Relaxed structures: Sr2RuNbO6

In Sr2RuNbO6, every Sr atom was replaced by Ca, Ba or Pb. Each began in the structure of Sr2RuNbO6, and the atoms and the lattice relaxed within its symmetry.

Ca2RuNbO6 (P4/mmm), held on the lattice of Sr2RuNbO6, spin-polarized, relaxed in PBE (VASP):
{"group": "P4/mmm", "cell": {"a": 4.033, "c": 7.974}, "sites": [["Ca", "2h", 0.5, 0.5, 0.2855], ["Nb", "1a", 0, 0, 0], ["O", "2e", 0, 0.5, 0.5], ["O", "2f", 0, 0.5, 0], ["O", "2g", 0, 0, 0.2461], ["Ru", "1b", 0, 0, 0.5]]}
